Relaxed structures: MnAl5

In MnAl5, every Mn atom was replaced by Cr, Fe or Co. Each began in the structure of MnAl5, and the atoms and the lattice relaxed within its symmetry.

MnAl5 (P-62m), relaxed in PBEsol (Quantum ESPRESSO):
{"group": "P-62m", "cell": {"a": 4.667, "c": 4.487}, "sites": [["Al", "2c", "1/3", "2/3", 0], ["Al", "3g", 0, 0.3155, 0.5], ["Mn", "1a", 0, 0, 0]]}

MnAl5 (P-62m), relaxed in optB88-vdW (VASP):
{"group": "P-62m", "cell": {"a": 4.689, "c": 4.547}, "sites": [["Al", "2c", "1/3", "2/3", 0], ["Al", "3g", 0, 0.3156, 0.5], ["Mn", "1a", 0, 0, 0]]}

MnAl5 (P-62m), relaxed in SCAN+rVV10 (VASP):
{"group": "P-62m", "cell": {"a": 4.648, "c": 4.48}, "sites": [["Al", "2c", "1/3", "2/3", 0], ["Al", "3g", 0, 0.3161, 0.5], ["Mn", "1a", 0, 0, 0]]}

CrAl5 (P-62m), spin-polarized, relaxed in optB88-vdW (VASP):
{"group": "P-62m", "cell": {"a": 4.752, "c": 4.594}, "sites": [["Al", "2c", "1/3", "2/3", 0], ["Al", "3g", 0, 0.3172, 0.5], ["Cr", "1a", 0, 0, 0]]}

CrAl5 (P-62m), spin-polarized, relaxed in r2SCAN (VASP):
{"group": "P-62m", "cell": {"a": 4.769, "c": 4.488}, "sites": [["Al", "2c", "1/3", "2/3", 0], ["Al", "3g", 0, 0.3201, 0.5], ["Cr", "1a", 0, 0, 0]]}

CrAl5 (P-62m), spin-polarized, relaxed in SCAN+rVV10 (VASP):
{"group": "P-62m", "cell": {"a": 4.832, "c": 4.424}, "sites": [["Al", "2c", "1/3", "2/3", 0], ["Al", "3g", 0, 0.3188, 0.5], ["Cr", "1a", 0, 0, 0]]}

FeAl5 (P-62m), spin-polarized, relaxed in optB88-vdW (VASP):
{"group": "P-62m", "cell": {"a": 4.739, "c": 4.452}, "sites": [["Al", "2c", "1/3", "2/3", 0], ["Al", "3g", 0, 0.3153, 0.5], ["Fe", "1a", 0, 0, 0]]}

FeAl5 (P-62m), spin-polarized, relaxed in r2SCAN (VASP) (doubtful):
{"group": "P-62m", "cell": {"a": 4.697, "c": 4.421}, "sites": [["Al", "2c", "1/3", "2/3", 0], ["Al", "3g", 0, 0.3166, 0.5], ["Fe", "1a", 0, 0, 0]]}

FeAl5 (P-62m), spin-polarized, relaxed in SCAN+rVV10 (VASP) (doubtful):
{"group": "P-62m", "cell": {"a": 4.693, "c": 4.431}, "sites": [["Al", "2c", "1/3", "2/3", 0], ["Al", "3g", 0, 0.315, 0.5], ["Fe", "1a", 0, 0, 0]]}

CoAl5 (P-62m), relaxed in optB88-vdW (VASP):
{"group": "P-62m", "cell": {"a": 4.801, "c": 4.411}, "sites": [["Al", "2c", "1/3", "2/3", 0], ["Al", "3g", 0, 0.3159, 0.5], ["Co", "1a", 0, 0, 0]]}

CoAl5 (P-62m), relaxed in r2SCAN (VASP):
{"group": "P-62m", "cell": {"a": 4.739, "c": 4.368}, "sites": [["Al", "2c", "1/3", "2/3", 0], ["Al", "3g", 0, 0.3167, 0.5], ["Co", "1a", 0, 0, 0]]}

CoAl5 (P-62m), relaxed in SCAN+rVV10 (VASP):
{"group": "P-62m", "cell": {"a": 4.737, "c": 4.375}, "sites": [["Al", "2c", "1/3", "2/3", 0], ["Al", "3g", 0, 0.3157, 0.5], ["Co", "1a", 0, 0, 0]]}
